Crystal record: Hg2MgCd5Te8 (Pm)

This crystal was built from HgZn3S4 (R3m; itself made from ZnS by substitution) by replacing Zn by Cd, then replacing S by Te, then replacing 16.7% of the Cd by Mg in an ordered pattern.

The geometry is from PBEsol (VASP, 450 eV cutoff) under symmetry constraints. Single-point runs followed with the hybrid HSE06 (VASP). Values from the machine-learned potential PET-OMat-S follow a separate relaxation.

Computing times, on virtual CPUs of a shared Intel Xeon server
Method | k-points | One run
PBEsol (VASP) | 5×3×2 | 4.6 min on 2 CPUs
r2SCAN (VASP) | 5×3×2 | 2.7 min on 6 CPUs
HSEsol (VASP) | 3×2×1 | 3.5 min on 8 CPUs
HSE06 (VASP) | 4×2×1 | 4.1 min on 16 CPUs
PET-OMat-S | n/a | under 1 s on 1 CPU
One run is the wall time to compute the 16-atom cell from scratch, at fixed geometry with those k-points, plus any analysis of its bands, orbitals and charges, which differs between methods. Semilocal runs correct the energies, forces and stresses of HSE06 (VASP) for a coarse k-mesh, and a single run's time leaves them out.

Spin-orbit coupling is left out of the properties listed below, though the crystal holds Hg and Te. The HSE06 k-mesh is coarse, which can put its gap about 0.05 eV off.

The crystal is monoclinic (Pm). Its primitive cell in fractional coordinates:
a, b, c = 4.602, 7.947, 15.205 Å; α, β, γ = 100.14°, 90°, 90°
Te 0 0.0607 0.1892
Te 0.5 0.565 0.1894
Te 0 0.8121 0.4357
Te 0.5 0.3128 0.4379
Te 0.5 0.0624 0.6872
Te 0 0.5627 0.6875
Te 0 0.3126 0.9374
Te 0.5 0.8128 0.9373
Mg 0 0.7481 0.2491
Cd 0.5 0.2502 0.2497
Cd 0.5 0.9989 0.4993
Cd 0 0.5008 0.4997
Cd 0 0.2498 0.7495
Cd 0.5 0.75 0.7496
Hg 0 0.0006 0.0009
Hg 0.5 0.5006 0.0007

At 0 K, PET-OMat-S finds no imaginary vibration in a supercell of 64 atoms.

Band gap (eV): PBEsol gives 0.24, HSE06 gives 1.11
Formation energy (eV/atom): PBEsol gives −0.370, PET-OMat-S gives −0.436
Volume per atom (Å³): PBEsol gives 34.21, PET-OMat-S gives 36.26
Bulk modulus (GPa): PET-OMat-S gives 34
Harmonic-mean electron mass (m_e): HSE06 gives 0.083
Harmonic-mean hole mass (m_e): HSE06 gives 0.19

The PBEsol gap is so narrow that the bands may be crossed or inverted.